Computed properties of Li3AgSr4As4 (I-42m)

Li3AgSr4As4 was derived from LiSrP (P4/nmm) by replacing P by As, then replacing 25% of the Li by Ag in an ordered pattern.

The geometry is from HSE06 (our DFT code, 420 eV cutoff) under symmetry constraints. Single-point runs followed with the hybrid PBE0 (our DFT code). Values from r2SCAN (our DFT code) and PBEsol (our DFT code) follow a separate relaxation.

Computing times, on virtual CPUs of a shared AMD EPYC server
Method | k-points | One run
HSE06 (our DFT code) | 4×4×4 | 49 s on 4 CPUs
HSE06 (VASP) | 3×3×3 | not given
PBEsol (our DFT code) | 4×4×4 | 29 s on 1 CPU
r2SCAN (our DFT code) | 4×4×4 | 49 s on 1 CPU
PBE0 (our DFT code) | 3×3×3 | 44 s on 2 CPUs
One run is the wall time to compute the 12-atom cell from scratch, at fixed geometry with those k-points, plus any analysis of its bands, orbitals and charges, which differs between methods. Semilocal runs correct the energies, forces and stresses of HSE06 (VASP) for a coarse k-mesh, and a single run's time leaves them out.

PBE0 is a global hybrid on PBE. PBE0 typically makes a semiconductor's gap 0.5 eV too wide.

data_Li3AgSr4As4
_symmetry_space_group_name_H-M 'I-42m'
_symmetry_Int_Tables_number 121
_cell_length_a 6.302
_cell_length_b 6.302
_cell_length_c 14.352
_cell_angle_alpha 90
_cell_angle_beta 90
_cell_angle_gamma 90
loop_
_atom_site_label
_atom_site_fract_x
_atom_site_fract_y
_atom_site_fract_z
Ag1 0 0 0
Li1 0 0 0.5
Li2 0 0.5 0
As1 0.255 0.255 0.1124
Sr1 0.2522 0.2522 0.3382

At 0 K, PBEsol finds no imaginary vibration at the zone centre. Its HSE06 energy of mixing from LiSrAs and AgSrAs in the P4/nmm structure is −6 meV/atom.

Property | Method and value
Band gap (eV) | HSE06 gives 1.22, r2SCAN gives 0.97, PBE0 gives 1.85, PBEsol gives 0.51
Formation energy (eV/atom) | HSE06 gives −1.073, r2SCAN gives −1.125, PBEsol gives −0.971
Volume per atom (Å³) | HSE06 gives 23.75, r2SCAN gives 23.75, PBEsol gives 23.01
Bulk modulus (GPa) | PBEsol gives 47
Shear modulus (GPa) | PBEsol gives 31
Debye temperature from elasticity (K) | PBEsol gives 299

In HSE06 the gap is direct in this ordered cell; the valence edge is mainly As p.